Tetragonal Sc4Au6CuAg from first principles

This crystal was derived from Sc2Au3Ag (P4mm) by replacing 50% of the Ag by Cu in an ordered pattern.

Method
We optimised the atoms and lattice with plane-wave r2SCAN in our DFT code, keeping the symmetry. For comparison we relaxed it with the hybrid HSE06 (our DFT code), PBEsol (our DFT code) and the machine-learned potential MACE-MPA-0.

Computing times, on virtual CPUs of a shared AMD EPYC server
Method | k-points | One run
r2SCAN (our DFT code) | 7×7×7 | 2 min on 1 CPU
PBEsol (our DFT code) | 7×7×7 | 85 s on 1 CPU
LAK (VASP) | 7×7×7 | not given
SCAN+rVV10 (VASP) | 7×7×7 | not given
HSE06 (our DFT code) | 7×7×7 | 80 s on 16 CPUs
MACE-MPA-0 | n/a | under 1 s on 1 CPU
One run is the wall time to compute the 12-atom cell from scratch, at fixed geometry with those k-points, plus any analysis of its bands, orbitals and charges, which differs between methods.

HSE06 tends to make a metal's bands too wide and its moments too large, so a GGA is often nearer to measurement. The density of states is a broadened average over interpolated bands, and can be 20% or more from the value at the Fermi level itself.

Structure
data_Sc4Au6CuAg
_symmetry_space_group_name_H-M 'I4mm'
_symmetry_Int_Tables_number 107
_cell_length_a 4.981
_cell_length_b 4.981
_cell_length_c 17.376
_cell_angle_alpha 90
_cell_angle_beta 90
_cell_angle_gamma 90
loop_
_atom_site_label
_atom_site_fract_x
_atom_site_fract_y
_atom_site_fract_z
Sc1 0 0 0.0006
Sc2 0 0 0.4973
Sc3 0 0.5 0.248
Cu1 0 0 0.3338
Ag1 0 0 0.8335
Au1 0 0 0.174
Au2 0 0 0.6696
Au3 0 0.5 0.0795
Au4 0 0.5 0.4128

Stability
At 0 K, r2SCAN finds no imaginary vibration at the zone centre. Its r2SCAN energy of mixing from Sc2Au3Ag and Sc2Au3Cu in the P4mm structure is +6 meV/atom.

Properties
Property | r2SCAN | HSE06 | PBEsol | MACE-MPA-0
Formation energy (eV/atom) | −0.749 | −0.744 | −0.726 | −0.697
Volume per atom (Å³) | 17.96 | 18.06 | 17.49 | 18.46
Bulk modulus (GPa) | n/a | 119 | 131 | 116
Density of states within 0.4 eV of E_F (states/eV per atom) | 0.33 | 0.28 | 0.35 | n/a
Shear modulus (GPa) | n/a | 49 | 49 | 51
Debye temperature from elasticity (K) | n/a | 258 | 258 | 266

It has no band gap in r2SCAN. It has none in HSE06 either.